Tetragonal CaScSb from first principles

The starting structure is a calculated one from the Alexandria database (agm001051108).

We optimised the atoms and lattice with plane-wave r2SCAN in our DFT code, keeping the symmetry. For comparison we relaxed it with PBEsol (our DFT code).

Computing times, on virtual CPUs of a shared AMD EPYC server
Method | k-points | One run
r2SCAN (our DFT code) | 9×9×5 | 48 s on 1 CPU
PBEsol (our DFT code) | 9×9×5 | 35 s on 1 CPU
rMS-RPBEl (VASP) | 9×9×5 | not given
LAK (VASP) | 9×9×5 | not given
HSE12s (our DFT code) | 7×7×4 | 63 s on 4 CPUs
HSE06 (our DFT code) | 7×7×4 | 63 s on 4 CPUs
One run is the wall time to compute the 6-atom cell from scratch, at fixed geometry with those k-points, plus any analysis of its bands, orbitals and charges, which differs between methods.

The plasma energy is the unscreened one, from the bands' slopes on the Fermi surface, which was sampled on a fine grid of its own, and not on the k-mesh. It is not the plasmon's energy, which is shifted by transitions between bands. Among metals that have been measured, Drude fits to optical data mostly come within 10% of such values for simple and noble metals. They are up to about 40% lower for transition metals and their compounds, and lower still for strongly correlated ones. The mean over directions is a root mean square. The product ρλ of resistivity and mean free path follows from the Fermi surface alone, which was sampled on a fine grid of its own, and not on the k-mesh. It assumes one mean free path λ for all electrons, and gives neither ρ nor λ by itself. The smaller it is, the less resistivity a thin film's or wire's surfaces add. As a guide to real films it is rough: among metals that have been measured, fits to resistivity against thickness match it for some, and are larger for most, at times tenfold. The mean over directions is a harmonic one.

Formation energy (eV/atom): r2SCAN gives −0.960, PBEsol gives −0.852
Volume per atom (Å³): r2SCAN gives 27.18, PBEsol gives 26.33
Drude plasma energy (mean over directions), in eV: r2SCAN gives 1.79, PBEsol gives 2.13
Resistivity times mean free path, ρλ (mean over directions), in 10⁻¹⁶ Ω m²: r2SCAN gives 33.7, PBEsol gives 23.6

It has no band gap in r2SCAN, and the states at the Fermi level are mainly Sc d. It has none in HSE12s or HSE06 either.

At 0 K, r2SCAN finds no imaginary vibration in a supercell of 108 atoms.

Tetragonal, P4/nmm (No. 129, origin choice 1), with a = 4.455 Å, c = 8.217 Å
Ca 2c (1/2, 0, 0.344)
Sc 2a (0, 0, 0)
Sb 2c (0, 1/2, 0.254)